Computed properties of CsRbAgInF6 (F-43m)

This crystal was modelled from Cs2AgInBr6 (Fm-3m) by replacing 50% of the Cs by Rb in an ordered pattern, then replacing Br by F.

Method
Structure relaxed by PBEsol in the program Quantum ESPRESSO. Relaxed separately: the machine-learned potential PET-MAD-S 1.6.

Computing times, on virtual CPUs of a shared server
Method | k-points | One run
PBEsol (Quantum ESPRESSO) | 5×5×5 | 3.6 min on 2 CPUs
PET-MAD-S 1.6 | n/a | under 1 s on 1 CPU
One run is the wall time to compute the 10-atom cell from scratch, at fixed geometry with those k-points, plus any analysis of its bands, orbitals and charges, which differs between methods.

Structure
The crystal is cubic (F-43m). Its primitive cell in POSCAR format:
CsRbAgInF6
1.0
0 4.4778 4.4778
-4.4778 4.4778 0
-4.4778 0 4.4778
F Ag In Rb Cs
6 1 1 1 1
Direct
0.233 0.767 0.767
0.233 0.767 0.233
0.767 0.233 0.233
0.233 0.233 0.767
0.767 0.767 0.233
0.767 0.233 0.767
0.5 0.5 0.5
0 0 0
0.25 0.25 0.25
0.75 0.75 0.75

In has 6 F at 2.09 Å; Ag has 6 F at 2.39 Å.

Properties
Property | PBEsol | PET-MAD-S 1.6
Band gap (eV) | 1.75 | n/a
Formation energy (eV/atom) | −2.382 | −2.643
Volume per atom (Å³) | 17.96 | 18.22
Bulk modulus (GPa) | n/a | 47
Harmonic-mean electron mass (m_e) | 0.437 | n/a
Highest TO phonon at Γ (cm⁻¹) | n/a | 507

In PBEsol the gap is direct; the valence edge is mainly Ag d and F p.

Stability
At 0 K, local-orbital PBEsol in the program SIESTA finds it unstable, with imaginary vibration at the zone centre (down to 85i cm⁻¹).